Sr3Ga3Ge2NbO14 (P321)

The starting structure is a calculated one from the Materials Cloud three-dimensional crystals database, as copied in the data set Massive Atomic Diversity.

Method
The geometry is from HSE06 (VASP, 520 eV cutoff) under symmetry constraints. Values from r2SCAN (VASP) and the machine-learned potential MACE-MPA-0 follow a separate relaxation.

Computing times, on virtual CPUs of a shared Intel Xeon server
Method | k-points | One run
HSE06 (VASP) | 2×2×3 | 17 min on 16 CPUs
r2SCAN (VASP) | 3×3×4 | 4 min on 4 CPUs
r2SCAN0 (VASP) | 2×2×2 | 7.3 min on 16 CPUs
HSE06+BSE (VASP) | 3×3×5 | 28 min on 16 CPUs
MACE-MPA-0 | n/a | under 1 s on 1 CPU
One run is the wall time to compute the 23-atom cell from scratch, at fixed geometry with those k-points, plus any analysis of its bands, orbitals and charges, which differs between methods. Semilocal runs correct the energies, forces and stresses of HSE06 (VASP) for a coarse k-mesh, and a single run's time leaves them out. The time of a method with +BSE in its name includes its semilocal bands and screening, but not the run whose gap it borrows.

The HSE06 k-mesh is coarse, which can put its gap about 0.05 eV off.

Structure
The crystal is trigonal (P321). Its primitive cell in extended XYZ format, in Å:
23
Lattice="8.4149 0 0 -4.2074 7.2875 0 0 0 5.1206" pbc="T T T"
O 0 4.858 4.11
O 4.207 2.429 1.011
O -0.15 1.579 3.932
O 2.915 6.369 3.932
O -2.765 6.627 3.932
O 1.442 0.66 1.188
O 4.058 5.708 1.188
O 7.122 0.919 1.188
O -1.585 5.052 1.652
O 0.625 3.389 1.652
O 0.96 6.134 1.652
O 5.168 1.153 3.469
O 2.622 2.235 3.469
O 4.832 3.899 3.469
Ga 6.322 0 2.56
Ga -3.161 5.475 2.56
Ga 1.047 1.813 2.56
Ge 0 4.858 2.4
Ge 4.207 2.429 2.721
Sr 3.563 0 0
Sr -1.781 3.086 0
Sr 2.426 4.202 0
Nb 0 0 0

Stability
At 0 K, MACE-MPA-0 finds no imaginary vibration in a supercell of 46 atoms.

Properties
Band gap (eV): HSE06 gives 5.20, r2SCAN gives 4.00
Formation energy (eV/atom): HSE06 gives −2.473, r2SCAN gives −2.595, MACE-MPA-0 gives −2.484
Volume per atom (Å³): HSE06 gives 13.65, r2SCAN gives 13.64, MACE-MPA-0 gives 14.13
Bulk modulus (GPa): MACE-MPA-0 gives 86
Harmonic-mean electron mass (m_e): r2SCAN gives 0.699

LMBJ in the program VASP has no result, as it failed a test of convergence. Excitons were added by the Bethe-Salpeter equation (HSE06+BSE, in VASP), on PBEsol bands moved rigidly to the gap of HSE06. In tests, such excitons' binding energies lay up to 35% above those of published calculations. The ions are held still. In a polar crystal their screening weakens the real binding, at times severalfold if it is well under 1 eV. The equation's k-mesh and limited bands can put its refractive index 5% off, or 10% near the absorption edge. HSE06's gap is often 1 to 3 eV too narrow in a wide-gap crystal, and about 1 eV in a thin film, which puts the excitons too low by as much, and an index up to 15% too high. In HSE06+BSE, the lowest direct exciton's binding energy is 1.10 eV, the lowest bright exciton's energy is 4.16 eV and the mean refractive index at 589 nm is 1.96. The binding energy counts from the smallest direct gap, and that exciton is bright.